Crystal record: Cd5ZnS2Te4 (Pm)

The starting structure is that of CdTe (F-43m), with 1/6 of the Cd replaced by Zn and 1/3 of the Te replaced by S in one ordered arrangement.

The geometry is from r2SCAN (our DFT code, 500 eV cutoff) under symmetry constraints. Values from PBEsol (our DFT code) and the machine-learned potential PET-OMat-S follow a separate relaxation.

Computing times, on virtual CPUs of a shared AMD EPYC server
Method | k-points | One run
r2SCAN (our DFT code) | 4×6×2 | 1.8 min on 1 CPU
r2SCAN (VASP) | 4×6×2 | not given
PBEsol (our DFT code) | 4×6×2 | 69 s on 1 CPU
r2SCAN+D3(BJ) (our DFT code) | 4×6×2 | 58 s on 1 CPU
HSE06 (VASP) | 2×3×1 | not given
M05-2X (VASP) | 2×3×1 | not given
PET-OMat-S | n/a | under 1 s on 1 CPU
One run is the wall time to compute the 12-atom cell from scratch, at fixed geometry with those k-points, plus any analysis of its bands, orbitals and charges, which differs between methods.

The formation energy's elemental references include the S8 molecule.

The crystal is monoclinic (Pm). Its primitive cell in extended XYZ format, in Å:
12
Lattice="6.2418 0 -0.0052 0 4.4169 0 -0.0111 0 13.2858" pbc="T T T"
S 4.625 2.208 9.012
S 1.509 0 10.956
Zn 3.235 2.208 2.156
Cd 0.115 0 13.098
Cd 0.125 0 4.382
Cd 3.238 2.208 6.858
Cd 5.996 0 9.066
Cd 2.886 2.208 10.92
Te 4.614 2.208 13.191
Te 1.767 0 2.109
Te 4.639 2.208 4.388
Te 1.501 0 6.837

Zn has 4 Te at 2.64 to 2.65 Å.

At 0 K, PBEsol finds no imaginary vibration at the zone centre.

Property | r2SCAN | PBEsol | PET-OMat-S
Formation energy (eV/atom) | −0.630 | −0.451 | −0.506
Bulk modulus (GPa) | n/a | 48 | 41
Shear modulus (GPa) | n/a | 17 | 16